Relaxed structures from a DFT study of interstitial W in HfZrO4 (Cmmm)

They can include metastable forms and reference structures, such as a clean host or a free molecule. Learned potentials proposed many of the starting structures, and made any amorphous part.

A periodic cell (Hf12O48WZr12, charge -4), relaxed in r2SCAN:
73
Lattice="6.855 -6.8707 0 -6.855 -6.8707 0 0 0 -9.7154" pbc="T T T"
O -1.393 -10.341 -9.674
Hf -6.751 -6.858 -9.704
Hf -3.434 -3.54 -9.712
O -2.042 -6.875 -9.648
O 4.856 -6.845 -9.56
O -1.378 -3.55 -9.624
O 1.272 -2.83 -9.489
O 0.067 -8.198 -8.156
O 0.074 -12.382 -8.131
Zr -0.012 -10.27 -8.147
O -3.408 -9.021 -8.065
O 3.41 -9.028 -8.106
Zr -3.433 -6.971 -8.119
Zr 3.38 -6.902 -8.112
O 0.065 -5.537 -8.059
O -3.452 -4.815 -8.079
O 3.28 -4.807 -8.115
Zr -0.047 -3.379 -8.039
O -0.121 -1.255 -8.013
Hf -0.032 -13.658 -6.481
O -1.354 -10.396 -6.492
O 1.34 -10.351 -6.489
O -4.783 -6.874 -6.502
O -2.085 -6.936 -6.51
Hf -0.005 -6.928 -6.52
O 2.083 -6.943 -6.474
O 4.737 -6.767 -6.509
Hf -3.431 -3.476 -6.475
Hf 3.412 -3.475 -6.494
O -1.375 -3.465 -6.407
O 1.341 -3.469 -6.441
O -0.114 -1.348 -5.063
O -0.072 -5.615 -4.974
O -3.495 -9.004 -4.924
O 3.397 -9.025 -4.877
O 0.039 -8.266 -4.933
Zr -3.431 -6.928 -4.89
Zr 3.437 -6.88 -4.866
O -3.447 -4.802 -4.867
O 3.364 -4.786 -4.868
O 0.088 -12.486 -4.78
Zr -0.011 -10.375 -4.832
Zr 0.061 -3.51 -4.74
O -2.06 -6.984 -3.353
O 4.911 -6.986 -3.408
O -1.401 -10.298 -3.311
Hf 0.066 -6.89 -3.288
Hf -3.435 -3.486 -3.251
O -1.379 -3.458 -3.29
O 1.182 -2.436 -3.273
Hf 0.187 -0.362 -3.288
O 1.325 -10.322 -3.209
O 2.192 -7.091 -3.213
O -4.675 -6.828 -3.204
Hf 3.151 -3.425 -3.192
W 1.78 -5.376 -1.797
O -0.415 -5.606 -1.716
O 3.828 -4.855 -1.663
O -0.007 -12.478 -1.641
Zr -0.182 -10.362 -1.641
O 3.544 -9.085 -1.601
O -3.35 -8.992 -1.593
O -0.052 -8.222 -1.629
Zr 3.91 -7.047 -1.636
Zr -3.199 -6.922 -1.638
O -3.401 -4.816 -1.636
Zr 0.095 -3.432 -1.56
O -0.296 -1.267 -1.516
O 1.33 -10.346 -0.051
O 2.219 -6.974 -0.142
O -4.704 -6.896 -0.067
Hf 0.105 -6.746 -0.072
Hf 3.168 -3.541 -0.079

A periodic cell (Hf24O96WZr24, charge +6), relaxed in r2SCAN:
145
Lattice="-13.71 0 0 -6.855 -6.8707 9.7154 -6.855 6.8707 9.7154" pbc="T T T"
Zr -3.432 -0.061 1.515
Zr -10.244 -0.028 1.563
O -4.846 -0.142 3.047
Hf -13.549 0.18 3.135
Hf -6.941 -0.093 3.158
O -11.604 0 3.213
O -8.948 0.006 3.261
O -15.771 -0.299 3.487
O -10.328 -2.127 4.857
O -3.628 -2.034 4.858
W -15.536 -1.566 4.856
O -13.635 -1.317 4.857
O -6.84 -1.337 4.858
Zr -10.276 -0.025 4.857
Zr -4.275 0.402 4.857
O -6.323 1.189 4.858
O -13.716 1.308 4.857
O -17.115 2.137 4.857
O -10.303 2.071 4.858
O -15.149 -3.049 6.175
O -15.769 -0.301 6.228
O -8.16 3.337 6.413
Hf -10.247 -3.446 6.491
O -8.208 -3.436 6.464
O -5.538 -3.444 6.498
O -11.604 0 6.501
O -8.948 0.004 6.454
O -15.028 3.446 6.475
O -12.351 3.377 6.487
Hf -10.258 3.393 6.457
O -5.465 3.422 6.503
Hf -17.082 3.493 6.514
Hf -17.277 -3.6 6.585
O -12.367 -3.415 6.55
Hf -6.941 -0.093 6.558
Hf -13.549 0.179 6.579
O -4.846 -0.142 6.667
O -13.773 -5.496 8.041
O -17.087 2.049 8.045
Zr -6.869 3.415 8.05
O -6.873 -5.559 8.092
O -17.099 -4.799 8.13
O -10.273 -4.785 8.085
Zr -6.905 -3.457 8.139
O -17.094 -2.167 8.078
O -10.264 -2.141 8.116
O -13.741 -1.278 8.053
O -13.748 1.349 8.148
O -6.876 1.309 8.089
O -10.262 2.086 8.095
Zr -13.683 3.485 8.099
O -17.137 4.726 8.13
O -10.262 4.734 8.065
O -6.86 5.528 8.07
O -13.704 5.569 8.115
Zr -13.707 -3.374 8.183
O -6.927 -1.333 8.154
Zr -17.141 -0.06 8.199
Zr -10.244 -0.028 8.152
Hf -13.724 -6.807 9.693
Hf -10.27 -3.506 9.704
O -8.209 -3.462 9.739
O -19.215 -3.434 9.7
O -15.053 -3.42 9.731
O -12.383 -3.448 9.695
O -18.472 -0.011 9.715
O -15.788 -0.048 9.742
O -11.633 -0.022 9.708
O -8.934 0.003 9.743
Hf -20.578 0.064 9.737
O -19.238 3.424 9.736
Hf -17.125 3.365 9.725
O -15.064 3.409 9.691
O -12.361 3.436 9.731
Hf -10.283 3.436 9.658
O -8.198 3.45 9.7
O -18.488 6.849 9.722
O -8.934 6.822 9.688
O -11.617 6.86 9.714
Hf -17.138 -3.435 9.772
Hf -13.711 -0.032 9.769
Zr -20.562 3.497 11.248
O -13.732 -5.562 11.342
O -20.603 -5.521 11.282
O -17.117 -4.785 11.335
Zr -20.538 -3.385 11.331
O -10.282 -2.145 11.3
O -20.559 -1.302 11.316
Zr -10.3 -0.062 11.341
O -13.728 1.312 11.338
O -17.128 2.086 11.345
O -10.245 2.072 11.3
Zr -13.761 3.414 11.292
O -17.119 4.73 11.314
O -13.783 5.538 11.277
O -10.232 -4.822 11.385
Zr -13.723 -3.456 11.381
O -17.117 -2.136 11.366
O -13.716 -1.342 11.36
Zr -17.123 -0.025 11.387
O -20.627 1.375 11.39
O -10.239 4.704 11.353
O -20.596 5.593 11.377
Hf -10.424 3.271 12.845
O -19.206 -3.495 12.943
O -12.321 -3.449 12.928
Hf -10.227 -3.379 12.916
Hf -20.587 -0.051 12.931
O -18.505 -0.018 12.946
O -11.632 0.03 12.949
Hf -17.103 3.424 12.94
O -12.393 3.426 12.932
O -19.223 3.456 12.882
Hf -17.113 -3.479 12.973
O -15.015 -3.533 13.017
O -21.883 -3.425 12.955
O -22.66 -0.021 12.958
O -15.8 0.006 12.99
Hf -13.718 0.004 12.963
O -15.064 3.435 12.966
O -22.006 3.823 13.255
Zr -20.527 -3.412 14.573
Zr -13.605 -3.398 14.573
O -17.146 -2.142 14.573
O -10.286 -2.112 14.572
O -20.56 -1.333 14.573
O -13.669 -1.346 14.573
Zr -17.181 -0.032 14.575
Zr -10.296 -0.019 14.573
O -20.584 1.293 14.573
O -13.704 1.32 14.573
O -23.988 2.139 14.573
O -17.286 2.119 14.573
Zr -20.226 3.217 14.574
Zr -13.737 3.413 14.573
Hf -20.588 -0.051 16.216
O -22.66 -0.021 16.188
O -18.506 -0.018 16.2
O -15.799 0.005 16.156
Hf -13.718 0.004 16.183
O -11.632 0.03 16.197
Zr -24.011 -0.062 17.804
Zr -17.124 -0.025 17.756
O -22.644 0.002 19.403
Hf -13.712 -0.033 19.376

A periodic cell (Hf12O48WZr12, charge +1, atomic moments summing to 0.9 μB), relaxed in r2SCAN:
73
Lattice="6.855 -6.8707 0 -6.855 -6.8707 0 0 0 -9.7154" pbc="T T T"
O 1.305 -10.319 -9.694
O -4.749 -6.832 -9.695
O 2.136 -6.688 -9.589
O 1.274 -3.588 -9.592
O -0.064 -12.387 -8.108
Zr -0.095 -10.259 -8.108
O -3.471 -8.999 -8.107
O 3.505 -9.021 -8.107
O 0.03 -8.151 -8.107
Zr 3.78 -6.978 -8.108
Zr -3.352 -6.892 -8.108
O -0.411 -5.502 -8.105
W 1.707 -5.134 -8.108
O -3.375 -4.765 -8.107
O 3.832 -4.777 -8.109
Zr -0.371 -3.302 -8.107
O -0.093 -1.257 -8.108
O 2.134 -6.688 -6.624
O 1.273 -3.59 -6.623
O 1.305 -10.318 -6.52
Hf 3.345 -10.347 -6.466
Hf -6.788 -6.803 -6.464
O -4.748 -6.831 -6.521
Hf -0.022 -6.839 -6.482
Hf 3.435 -3.444 -6.484
O -1.352 -10.212 -6.441
O -2.091 -6.937 -6.443
O 4.842 -6.925 -6.371
O -1.429 -3.356 -6.369
Zr 0.006 -10.268 -4.858
O -3.51 -8.991 -4.872
O 3.32 -8.967 -4.886
O 0.062 -8.159 -4.872
Zr -3.449 -6.885 -4.858
Zr 3.394 -6.861 -4.857
O -0.011 -5.522 -4.867
O 3.423 -4.758 -4.866
Zr 0.021 -3.415 -4.854
O 0.095 -1.312 -4.884
O 0.005 -12.393 -4.848
O -3.45 -4.757 -4.848
Hf 3.417 -10.28 -3.251
O 2.067 -6.83 -3.251
Hf -3.427 -10.301 -3.248
O -1.353 -10.251 -3.249
O 1.343 -10.293 -3.249
O -4.786 -6.857 -3.249
O -2.09 -6.899 -3.249
O 4.75 -6.893 -3.248
Hf 6.85 -6.869 -3.25
Hf -0.017 -6.847 -3.249
O 1.344 -3.451 -3.248
O -1.339 -3.389 -3.249
O 0.006 -12.393 -1.653
O -3.448 -4.756 -1.651
Zr 0.006 -10.268 -1.64
O -3.505 -8.99 -1.628
O 3.316 -8.968 -1.615
O 0.067 -8.159 -1.626
Zr -3.45 -6.885 -1.64
Zr 3.391 -6.863 -1.643
O -0.011 -5.523 -1.631
O 3.422 -4.758 -1.632
Zr 0.021 -3.416 -1.641
O 0.091 -1.312 -1.617
O -1.352 -10.212 -0.058
O -2.09 -6.936 -0.057
O 4.841 -6.924 -0.129
O -1.43 -3.355 -0.129
Hf 3.343 -10.348 -0.033
Hf -6.788 -6.803 -0.037
Hf -0.024 -6.84 -0.016
Hf 3.433 -3.444 -0.015

A periodic cell (Hf12O48WZr12, charge +6), relaxed in HSE06:
73
Lattice="6.855 -6.8707 0 -6.855 -6.8707 0 0 0 -9.7154" pbc="T T T"
O -1.341 -10.283 -9.71
O 1.352 -10.257 -9.712
Hf 3.44 -10.25 -9.71
Hf -6.834 -6.864 -9.711
O -4.747 -6.86 -9.711
O 4.779 -6.934 -9.712
O -2.059 -6.831 -9.709
O 2.149 -6.835 -9.711
Hf 0.002 -6.682 -9.71
Hf 3.461 -3.537 -9.71
O 1.302 -3.404 -9.713
O -1.306 -3.318 -9.712
O -0.008 -8.126 -8.17
O -0.052 -12.338 -8.137
Zr -0.009 -10.209 -8.138
O -3.42 -8.99 -8.145
Zr -3.383 -6.912 -8.141
Zr 3.455 -6.918 -8.141
O -3.351 -4.782 -8.135
Zr 0.014 -3.32 -8.132
O 3.467 -9.008 -8.032
O -0.076 -5.43 -8.017
O 3.515 -4.81 -8.03
O 0.001 -1.235 -8.021
Hf 0.182 -13.498 -6.557
Hf -0.071 -6.933 -6.553
O 2.038 -6.915 -6.634
Hf -3.559 -3.615 -6.561
O 1.317 -10.356 -6.489
Hf -3.344 -10.217 -6.527
O -1.309 -10.211 -6.473
O -2.09 -6.866 -6.459
O -4.713 -6.755 -6.491
O 1.375 -3.382 -6.537
O 4.778 -7.178 -6.181
O -1.37 -3.047 -6.154
O -0.039 -12.363 -4.853
Zr -0.025 -10.237 -4.854
O -3.465 -8.952 -4.853
O 3.297 -8.927 -4.851
O 0.078 -8.164 -4.853
Zr -3.384 -6.886 -4.855
Zr 2.768 -6.551 -4.858
O 0.454 -5.638 -4.854
O -3.363 -4.749 -4.853
O 3.337 -4.698 -4.854
Zr 0.404 -3.655 -4.856
O 0.102 -1.277 -4.853
W 5.107 -8.473 -4.849
O 4.789 -7.181 -3.516
O -1.367 -3.047 -3.545
O 1.315 -10.359 -3.216
Hf -3.346 -10.218 -3.181
O -1.311 -10.21 -3.235
O -2.09 -6.866 -3.248
Hf -0.069 -6.932 -3.153
O -4.71 -6.754 -3.215
O 1.374 -3.382 -3.172
Hf 0.184 -13.496 -3.149
O 2.041 -6.916 -3.078
Hf -3.562 -3.615 -3.145
O 3.466 -9.009 -1.673
O -0.074 -5.431 -1.69
O 3.514 -4.81 -1.676
O 0.007 -1.235 -1.685
O -0.054 -12.337 -1.569
Zr -0.014 -10.209 -1.568
O -3.417 -8.991 -1.562
Zr -3.381 -6.912 -1.563
Zr 3.452 -6.915 -1.565
O -3.349 -4.781 -1.57
Zr 0.008 -3.317 -1.58
O -0.009 -8.125 -1.536

A periodic cell (Hf12O48WZr12, charge +5, net moment 1 μB), relaxed in HSE06:
73
Lattice="6.855 -6.8707 0 -6.855 -6.8707 0 0 0 -9.7154" pbc="T T T"
O -2.144 -6.786 -9.708
Hf -0.159 -6.664 -9.651
Hf -3.3 -3.656 -9.651
O -1.315 -3.535 -9.708
Hf 3.35 -3.4 -9.675
Hf 0.046 -0.049 -9.676
O -1.382 -10.332 -9.641
O 4.779 -6.859 -9.641
O 0.076 -12.345 -8.156
O 3.424 -9.043 -8.171
O -0.028 -8.147 -8.171
O 3.321 -4.846 -8.155
Zr 0.002 -10.235 -8.075
O -3.426 -9.031 -8.061
Zr -3.475 -6.954 -8.065
Zr 3.394 -6.957 -8.075
O 0.056 -5.5 -8.06
O -3.515 -4.82 -8.06
Zr 0.016 -3.365 -8.066
O -0.034 -1.289 -8.061
Hf -0.011 -13.625 -6.49
O -1.3 -10.318 -6.49
Hf 3.424 -10.289 -6.489
O 1.321 -10.208 -6.489
O 2.075 -6.982 -6.489
O -4.802 -6.902 -6.489
O -2.113 -6.891 -6.489
Hf -0.028 -6.902 -6.489
O 4.695 -6.872 -6.489
Hf 3.406 -3.566 -6.489
O -1.346 -3.429 -6.49
O 1.342 -3.418 -6.49
Zr 0.002 -10.234 -4.904
O -3.426 -9.031 -4.918
Zr -3.475 -6.955 -4.913
Zr 3.394 -6.956 -4.904
O 0.056 -5.5 -4.919
O -3.515 -4.82 -4.919
Zr 0.015 -3.366 -4.913
O -0.033 -1.289 -4.918
O 0.075 -12.345 -4.824
O 3.424 -9.043 -4.808
O -0.029 -8.147 -4.808
O 3.319 -4.846 -4.823
O -1.383 -10.332 -3.338
O 4.778 -6.859 -3.337
O -2.144 -6.785 -3.271
Hf -0.16 -6.664 -3.328
Hf -3.3 -3.656 -3.328
O -1.316 -3.534 -3.271
Hf 3.35 -3.4 -3.303
Hf 0.045 -0.049 -3.304
O -4.771 -6.945 -3.245
O 1.311 -3.374 -3.245
O 1.361 -10.006 -2.997
O 2.034 -7.187 -2.997
O -0.124 -12.46 -1.631
Zr -0.412 -10.521 -1.632
O -3.356 -9.001 -1.632
O 3.553 -9.029 -1.631
W 1.698 -8.596 -1.632
O -0.157 -8.162 -1.632
Zr -3.473 -6.933 -1.632
Zr 3.807 -6.67 -1.631
O 0.033 -5.508 -1.632
O -3.493 -4.813 -1.632
O 3.52 -4.73 -1.632
Zr 0.014 -3.387 -1.632
O -0.103 -1.318 -1.632
O 1.362 -10.004 -0.267
O 2.035 -7.185 -0.266
O -4.77 -6.946 -0.018
O 1.311 -3.375 -0.018

A periodic cell (Hf12O48WZr12, charge +4, net moment 2 μB), relaxed in HSE06:
73
Lattice="6.855 -6.8707 0 -6.855 -6.8707 0 0 0 -9.7154" pbc="T T T"
Hf -6.792 -6.905 -9.682
O -2.13 -6.78 -9.696
Hf -0.13 -6.721 -9.677
Hf -3.302 -3.582 -9.677
O -1.302 -3.524 -9.695
Hf 3.36 -3.398 -9.681
O -1.385 -10.341 -9.617
O 4.808 -6.834 -9.617
O 3.43 -9.017 -8.154
O -0.007 -8.157 -8.153
O 0.098 -12.352 -8.145
Zr 0.033 -10.244 -8.086
O -3.424 -9.009 -8.07
Zr -3.467 -6.919 -8.073
Zr 3.392 -6.931 -8.085
O 0.069 -5.513 -8.081
O -3.501 -4.791 -8.082
O 3.327 -4.821 -8.144
Zr 0.035 -3.384 -8.073
O -0.008 -1.295 -8.07
Hf -0.012 -13.645 -6.49
O -1.283 -10.316 -6.49
O 1.342 -10.22 -6.489
O 2.081 -6.954 -6.49
O -4.79 -6.884 -6.489
O -2.106 -6.869 -6.49
Hf -0.02 -6.884 -6.489
O 4.706 -6.858 -6.489
Hf 3.435 -3.529 -6.489
Hf -3.412 -3.42 -6.489
O -1.326 -3.435 -6.489
O 1.358 -3.419 -6.49
Zr 0.031 -10.244 -4.894
O -3.423 -9.008 -4.909
Zr -3.467 -6.919 -4.906
Zr 3.391 -6.93 -4.894
O 0.069 -5.512 -4.897
O -3.5 -4.791 -4.898
Zr 0.035 -3.385 -4.906
O -0.008 -1.295 -4.909
O 0.096 -12.353 -4.835
O 3.43 -9.017 -4.825
O -0.007 -8.158 -4.825
O 3.326 -4.822 -4.834
O -1.385 -10.34 -3.362
O 4.807 -6.834 -3.362
Hf -6.792 -6.905 -3.298
O -2.129 -6.78 -3.283
Hf -0.13 -6.721 -3.302
Hf -3.302 -3.583 -3.302
O -1.302 -3.523 -3.283
Hf 3.36 -3.398 -3.298
O -4.753 -6.93 -3.232
O 1.321 -3.373 -3.232
O 1.345 -10.029 -3.005
O 2.078 -7.146 -3.005
O -0.126 -12.439 -1.631
Zr -0.428 -10.472 -1.632
O -3.334 -8.994 -1.632
O 3.674 -9.008 -1.632
W 1.711 -8.587 -1.632
O -0.251 -8.166 -1.632
Zr -3.43 -6.91 -1.632
Zr 3.851 -6.702 -1.631
O 0.033 -5.51 -1.632
O -3.465 -4.794 -1.632
O 3.55 -4.735 -1.632
Zr -0.002 -3.393 -1.632
O -0.098 -1.31 -1.632
O 1.344 -10.029 -0.258
O 2.079 -7.145 -0.258
O -4.753 -6.93 -0.032
O 1.321 -3.374 -0.031

A periodic cell (Hf12O48WZr12, charge +3, net moment 1 μB), relaxed in HSE06:
73
Lattice="6.855 -6.8707 0 -6.855 -6.8707 0 0 0 -9.7154" pbc="T T T"
Hf -6.83 -6.871 -9.702
O -2.152 -6.788 -9.699
Hf -0.139 -6.732 -9.686
Hf -3.321 -3.588 -9.686
O -1.307 -3.532 -9.699
Hf 3.37 -3.448 -9.701
O -1.381 -10.361 -9.63
O 4.777 -6.83 -9.63
O 3.437 -9.024 -8.152
O -0.041 -8.166 -8.152
O 0.079 -12.36 -8.13
Zr 0.026 -10.254 -8.09
O -3.432 -9.022 -8.086
Zr -3.485 -6.933 -8.085
Zr 3.372 -6.937 -8.089
O 0.039 -5.518 -8.077
O -3.499 -4.802 -8.078
O 3.318 -4.831 -8.13
Zr 0.026 -3.387 -8.084
O -0.029 -1.298 -8.086
Hf -0.032 -13.671 -6.49
O -1.296 -10.32 -6.49
O 1.339 -10.223 -6.489
O 2.056 -6.968 -6.49
O -4.806 -6.906 -6.489
O -2.13 -6.887 -6.49
Hf -0.046 -6.888 -6.49
O 4.691 -6.871 -6.489
Hf 3.428 -3.519 -6.49
Hf -3.414 -3.432 -6.49
O -1.33 -3.434 -6.489
O 1.347 -3.414 -6.49
Zr 0.023 -10.254 -4.89
O -3.43 -9.023 -4.893
Zr -3.485 -6.934 -4.894
Zr 3.37 -6.936 -4.889
O 0.04 -5.518 -4.901
O -3.498 -4.802 -4.902
Zr 0.026 -3.387 -4.895
O -0.028 -1.298 -4.893
O 0.077 -12.36 -4.849
O 3.437 -9.025 -4.827
O -0.042 -8.166 -4.827
O 3.317 -4.831 -4.849
O -1.381 -10.361 -3.349
Hf -6.83 -6.872 -3.278
O -2.152 -6.788 -3.28
O 4.776 -6.83 -3.349
Hf -0.137 -6.732 -3.292
Hf -3.321 -3.588 -3.293
O -1.306 -3.532 -3.28
Hf 3.37 -3.448 -3.277
O -4.779 -6.936 -3.236
O 1.319 -3.384 -3.236
O 1.366 -10.056 -3.06
O 2.031 -7.134 -3.061
O -0.079 -12.413 -1.632
Zr -0.341 -10.391 -1.631
O -3.353 -9.012 -1.631
O 3.699 -9.04 -1.632
W 1.698 -8.595 -1.632
O -0.303 -8.151 -1.631
Zr -3.456 -6.926 -1.632
Zr 3.736 -6.8 -1.631
O 0.029 -5.508 -1.631
O -3.488 -4.812 -1.632
O 3.475 -4.778 -1.631
Zr -0.004 -3.394 -1.631
O -0.106 -1.308 -1.632
O 1.365 -10.057 -0.202
O 2.03 -7.135 -0.203
O -4.779 -6.936 -0.028
O 1.319 -3.385 -0.027

A periodic cell (Hf12O48WZr12, charge +2, net moment 2 μB), relaxed in HSE06:
73
Lattice="6.855 -6.8707 0 -6.855 -6.8707 0 0 0 -9.7154" pbc="T T T"
O 0.019 -12.434 -8.078
Zr -0.048 -10.338 -8.123
O -3.381 -8.962 -8.126
O 3.513 -8.94 -8.092
O -0.096 -8.236 -8.091
Zr -3.397 -6.84 -8.127
Zr 3.464 -6.834 -8.115
O -0.001 -5.557 -8.129
O -3.434 -4.743 -8.129
O 3.397 -4.737 -8.078
Zr -0.04 -3.462 -8.127
O -0.056 -1.342 -8.128
O 1.371 -10.248 -6.587
O 2.044 -6.926 -6.586
Hf -3.511 -10.205 -6.517
O -4.741 -6.949 -6.523
Hf -0.051 -6.855 -6.514
O -2.107 -6.825 -6.47
O -1.329 -3.477 -6.469
Hf -3.386 -3.445 -6.511
O 1.303 -3.351 -6.522
Hf 0.074 -0.097 -6.519
O -1.344 -10.5 -6.356
O 4.765 -6.668 -6.353
O 0.315 -12.423 -4.871
W -1.716 -12.019 -4.871
Zr 0.302 -10.208 -4.868
O -3.394 -8.953 -4.87
O 3.36 -8.996 -4.87
O 0.055 -8.178 -4.87
Zr 3.117 -6.966 -4.872
Zr -3.451 -6.845 -4.872
O 0.066 -5.549 -4.87
O -3.503 -4.754 -4.87
O 3.101 -4.751 -4.868
Zr 0.017 -3.459 -4.867
O -0.042 -1.349 -4.872
O -1.345 -10.502 -3.384
O 4.763 -6.67 -3.388
O -2.109 -6.827 -3.269
O -1.33 -3.476 -3.271
Hf -3.512 -10.205 -3.224
O 1.372 -10.247 -3.153
O -4.741 -6.95 -3.219
Hf -0.052 -6.856 -3.227
O 2.045 -6.926 -3.154
Hf -3.386 -3.446 -3.227
O 1.304 -3.35 -3.218
Hf 0.073 -0.097 -3.224
O 0.02 -12.436 -1.661
O 3.398 -4.737 -1.662
Zr -0.044 -10.339 -1.618
O -3.384 -8.962 -1.613
O 3.515 -8.937 -1.649
O -0.093 -8.233 -1.648
Zr -3.399 -6.84 -1.612
Zr 3.462 -6.835 -1.621
O -0.001 -5.559 -1.61
O -3.437 -4.745 -1.612
Zr -0.039 -3.462 -1.615
O -0.057 -1.339 -1.612
Hf 0.016 -13.72 -0.009
O -1.36 -10.372 -0.014
O 1.294 -10.291 -0.011
Hf 3.403 -10.25 -0.015
O -4.752 -6.876 -0.011
O -2.078 -6.852 -0.013
Hf 0.014 -6.924 -0.01
O 2.128 -6.882 -0.012
O 4.773 -6.8 -0.011
O -1.358 -3.451 -0.013
O 1.313 -3.426 -0.013
Hf 3.399 -3.45 -0.013

A periodic cell (Hf12O48WZr12, charge +1, net moment 1 μB), relaxed in HSE06:
73
Lattice="6.855 -6.8707 0 -6.855 -6.8707 0 0 0 -9.7154" pbc="T T T"
Hf -3.385 -10.315 -9.708
O 1.359 -10.306 -9.711
O -4.766 -6.885 -9.691
Hf 0.006 -6.884 -9.708
O 2.088 -6.879 -9.711
Hf 6.832 -6.87 -9.708
Hf -3.414 -3.431 -9.708
O 1.359 -3.431 -9.69
O -0.04 -12.408 -8.097
Zr 0.006 -10.302 -8.098
O -3.415 -8.986 -8.097
O 3.416 -8.988 -8.096
O 0.031 -8.198 -8.097
Zr -3.394 -6.899 -8.098
Zr 3.441 -6.884 -8.097
O -0.035 -5.556 -8.097
O -3.374 -4.759 -8.097
O 3.487 -4.778 -8.097
Zr -0.013 -3.416 -8.097
O 0.007 -1.329 -8.097
Hf -3.385 -10.316 -6.487
O 1.358 -10.307 -6.482
O -1.3 -10.236 -6.467
O -2.083 -6.984 -6.458
O -4.766 -6.884 -6.503
Hf 0.005 -6.884 -6.486
O 2.089 -6.88 -6.482
O 4.747 -6.949 -6.467
Hf 6.833 -6.871 -6.486
Hf -3.414 -3.432 -6.486
O 1.358 -3.43 -6.503
O -1.326 -3.331 -6.458
O -0.065 -5.462 -4.973
O -3.341 -4.854 -4.973
O -0.058 -12.41 -4.898
Zr 0.045 -10.317 -4.851
Zr -3.484 -6.96 -4.881
O 3.504 -4.776 -4.898
Zr 0.076 -3.356 -4.881
O -3.444 -9.016 -4.829
Zr 3.4 -6.871 -4.849
O 0.035 -1.3 -4.829
O 3.273 -9.064 -4.699
O 0.175 -8.122 -4.699
Hf -0.029 -13.661 -3.238
O 1.414 -10.708 -3.239
O -1.293 -10.285 -3.239
W 1.724 -8.593 -3.239
O 4.741 -6.901 -3.239
O -4.779 -6.823 -3.239
O -2.145 -6.779 -3.239
Hf -0.133 -6.504 -3.239
O 2.033 -6.477 -3.238
Hf -3.275 -3.812 -3.239
O -1.263 -3.536 -3.239
O 1.371 -3.492 -3.238
Hf 3.476 -3.525 -3.239
O 3.272 -9.064 -1.779
O 0.175 -8.123 -1.78
O -0.057 -12.41 -1.58
Zr 0.046 -10.316 -1.628
O -3.443 -9.015 -1.649
Zr -3.484 -6.959 -1.597
Zr 3.402 -6.869 -1.627
O 3.505 -4.776 -1.579
Zr 0.076 -3.356 -1.596
O 0.036 -1.3 -1.649
O -0.067 -5.462 -1.506
O -3.342 -4.853 -1.505
O -1.3 -10.237 -0.011
O -2.082 -6.984 -0.021
O 4.747 -6.951 -0.011
O -1.326 -3.332 -0.02

A periodic cell (Hf12O48WZr12), relaxed in HSE06:
73
Lattice="6.855 -6.8707 0 -6.855 -6.8707 0 0 0 -9.7154" pbc="T T T"
O 1.373 -10.299 -9.699
O -4.781 -6.894 -9.69
Hf -0.005 -6.861 -9.701
O 2.072 -6.887 -9.699
Hf -3.401 -3.454 -9.701
O 1.372 -3.424 -9.691
O -0.055 -12.397 -8.097
Zr 0.011 -10.289 -8.097
O -3.411 -9.001 -8.097
O 3.436 -9.002 -8.096
O 0.01 -8.186 -8.097
Zr -3.41 -6.921 -8.097
Zr 3.436 -6.898 -8.096
O -0.039 -5.528 -8.097
O -3.37 -4.788 -8.097
O 3.502 -4.79 -8.097
Zr 0.002 -3.396 -8.096
O 0.005 -1.315 -8.097
Hf -3.361 -10.336 -6.478
O 1.374 -10.299 -6.494
O -1.289 -10.228 -6.46
O -2.096 -6.982 -6.461
O 4.736 -6.959 -6.461
O -4.781 -6.893 -6.503
Hf -0.005 -6.862 -6.492
O 2.073 -6.887 -6.495
Hf 6.806 -6.852 -6.478
Hf -3.401 -3.455 -6.492
O 1.372 -3.422 -6.503
O -1.312 -3.333 -6.461
O -0.079 -5.447 -4.966
O -3.33 -4.868 -4.965
O -0.033 -12.391 -4.9
Zr -3.502 -6.974 -4.886
O 3.482 -4.794 -4.9
Zr 0.094 -3.343 -4.884
Zr 0.087 -10.26 -4.824
O -3.435 -9.028 -4.828
Zr 3.356 -6.931 -4.816
O 0.027 -1.288 -4.827
O 3.31 -9.099 -4.737
O 0.137 -8.089 -4.735
Hf -0.042 -13.627 -3.239
O 1.46 -10.707 -3.24
O -1.296 -10.318 -3.239
W 1.728 -8.588 -3.239
O 4.748 -6.86 -3.239
O -4.786 -6.837 -3.239
O -2.169 -6.801 -3.239
Hf -0.16 -6.522 -3.239
O 1.983 -6.469 -3.238
Hf -3.25 -3.793 -3.239
Hf 3.491 -3.56 -3.24
O -1.241 -3.516 -3.239
O 1.379 -3.477 -3.239
Zr 0.089 -10.258 -1.656
O 3.309 -9.099 -1.741
O -3.434 -9.028 -1.65
O 0.136 -8.089 -1.744
Zr 3.358 -6.93 -1.66
O 0.027 -1.288 -1.65
O -0.033 -12.391 -1.578
Zr -3.502 -6.973 -1.593
O 3.483 -4.793 -1.578
Zr 0.094 -3.342 -1.594
O -0.08 -5.447 -1.513
O -3.331 -4.868 -1.513
Hf -3.361 -10.335 0
O -1.288 -10.229 -0.018
O -2.096 -6.983 -0.017
O 4.737 -6.96 -0.018
Hf 6.806 -6.851 0.001
O -1.312 -3.334 -0.017
